Relaxed structures: MoB2

In MoB2, every Mo atom was replaced by Cr, Mn or W. Each began in the structure of MoB2, and the atoms and the lattice relaxed within its symmetry.

CrB2 (P6/mmm), held on the lattice of MoB2, spin-polarized, relaxed in PBEsol (Quantum ESPRESSO):
{"group": "P6/mmm", "cell": {"a": 3.017, "c": 3.278}, "sites": [["B", "2d", "1/3", "2/3", 0.5], ["Cr", "1a", 0, 0, 0]]}
